Relaxed structures: Pt3Pd4NiSi8

A uniaxial stress strained Pt3Pd4NiSi8 along [100]. Positive strain is tensile. Indices refer to the conventional cell of the ordered crystal (Pm). The atoms and the rest of the lattice relaxed, so that the only stress is the imposed one.

Pt3Pd4NiSi8 (Pm), -3% uniaxial strain along [100], relaxed in LDA (VASP):
{"group": "Pm", "cell": {"a": 5.327, "b": 3.55, "c": 11.883, "beta": 90.07}, "sites": [["Ni", "1a", 0.0048, 0, 0.904], ["Pd", "1a", 0.0054, 0, 0.4058], ["Pd", "1b", 0.4959, 0.5, 0.1512], ["Pd", "1b", 0.4977, 0.5, 0.6581], ["Pd", "1b", 0.996, 0.5, 0.5961], ["Pt", "1a", 0.5046, 0, 0.3446], ["Pt", "1a", 0.5067, 0, 0.8471], ["Pt", "1b", 0.9953, 0.5, 0.0903], ["Si", "1a", 0.1643, 0, 0.7169], ["Si", "1a", 0.1758, 0, 0.2066], ["Si", "1a", 0.6785, 0, 0.5445], ["Si", "1a", 0.6868, 0, 0.0354], ["Si", "1b", 0.3042, 0.5, 0.9493], ["Si", "1b", 0.3273, 0.5, 0.4616], ["Si", "1b", 0.821, 0.5, 0.2901], ["Si", "1b", 0.8356, 0.5, 0.7985]]}

Pt3Pd4NiSi8 (Pm), -1.5% uniaxial strain along [100], relaxed in LDA (VASP):
{"group": "Pm", "cell": {"a": 5.41, "b": 3.515, "c": 11.869, "beta": 90.08}, "sites": [["Ni", "1a", 0.0042, 0, 0.9041], ["Pd", "1a", 0.0049, 0, 0.4056], ["Pd", "1b", 0.496, 0.5, 0.1509], ["Pd", "1b", 0.4984, 0.5, 0.6575], ["Pd", "1b", 0.9965, 0.5, 0.5966], ["Pt", "1a", 0.504, 0, 0.3445], ["Pt", "1a", 0.5062, 0, 0.847], ["Pt", "1b", 0.9958, 0.5, 0.0901], ["Si", "1a", 0.1656, 0, 0.7179], ["Si", "1a", 0.1761, 0, 0.2075], ["Si", "1a", 0.6792, 0, 0.5432], ["Si", "1a", 0.6878, 0, 0.0348], ["Si", "1b", 0.3054, 0.5, 0.9508], ["Si", "1b", 0.3258, 0.5, 0.4622], ["Si", "1b", 0.8197, 0.5, 0.2893], ["Si", "1b", 0.8344, 0.5, 0.7979]]}

Pt3Pd4NiSi8 (Pm), +1.5% uniaxial strain along [100], relaxed in LDA (VASP):
{"group": "Pm", "cell": {"a": 5.575, "b": 3.459, "c": 11.82, "beta": 90.1}, "sites": [["Ni", "1a", 0.0028, 0, 0.9042], ["Pd", "1a", 0.0043, 0, 0.405], ["Pd", "1b", 0.4966, 0.5, 0.1502], ["Pd", "1b", 0.4998, 0.5, 0.6565], ["Pd", "1b", 0.9976, 0.5, 0.5973], ["Pt", "1a", 0.5026, 0, 0.3447], ["Pt", "1a", 0.5051, 0, 0.8473], ["Pt", "1b", 0.9966, 0.5, 0.0899], ["Si", "1a", 0.1675, 0, 0.7197], ["Si", "1a", 0.177, 0, 0.2088], ["Si", "1a", 0.6809, 0, 0.5412], ["Si", "1a", 0.6901, 0, 0.034], ["Si", "1b", 0.3054, 0.5, 0.9528], ["Si", "1b", 0.3237, 0.5, 0.4632], ["Si", "1b", 0.8175, 0.5, 0.2881], ["Si", "1b", 0.8326, 0.5, 0.7971]]}

Pt3Pd4NiSi8 (Pm), +3% uniaxial strain along [100], relaxed in LDA (VASP):
{"group": "Pm", "cell": {"a": 5.657, "b": 3.434, "c": 11.79, "beta": 90.1}, "sites": [["Ni", "1a", 0.0022, 0, 0.9043], ["Pd", "1a", 0.0039, 0, 0.4045], ["Pd", "1b", 0.4969, 0.5, 0.1498], ["Pd", "1b", 0.5006, 0.5, 0.6561], ["Pd", "1b", 0.9981, 0.5, 0.5975], ["Pt", "1a", 0.5018, 0, 0.3449], ["Pt", "1a", 0.5045, 0, 0.8474], ["Pt", "1b", 0.997, 0.5, 0.0899], ["Si", "1a", 0.1682, 0, 0.7206], ["Si", "1a", 0.1777, 0, 0.2093], ["Si", "1a", 0.6819, 0, 0.5406], ["Si", "1a", 0.6912, 0, 0.0335], ["Si", "1b", 0.3048, 0.5, 0.9534], ["Si", "1b", 0.3231, 0.5, 0.4639], ["Si", "1b", 0.8164, 0.5, 0.2875], ["Si", "1b", 0.8318, 0.5, 0.7969]]}

Pt3Pd4NiSi8 (Pm), +3% uniaxial strain along [100], other dimensions held, relaxed in LDA (VASP):
{"group": "Pm", "cell": {"a": 5.657, "b": 3.486, "c": 11.845, "beta": 90.1}, "sites": [["Ni", "1a", 0.0008, 0, 0.9037], ["Pd", "1a", 0.0023, 0, 0.4042], ["Pd", "1b", 0.4986, 0.5, 0.1499], ["Pd", "1b", 0.5018, 0.5, 0.656], ["Pd", "1b", 0.9995, 0.5, 0.5977], ["Pt", "1a", 0.5004, 0, 0.3453], ["Pt", "1a", 0.5028, 0, 0.848], ["Pt", "1b", 0.9986, 0.5, 0.0903], ["Si", "1a", 0.1686, 0, 0.7197], ["Si", "1a", 0.1785, 0, 0.2084], ["Si", "1a", 0.6823, 0, 0.5412], ["Si", "1a", 0.6927, 0, 0.0342], ["Si", "1b", 0.3049, 0.5, 0.9529], ["Si", "1b", 0.3226, 0.5, 0.4629], ["Si", "1b", 0.8152, 0.5, 0.2884], ["Si", "1b", 0.8305, 0.5, 0.7972]]}
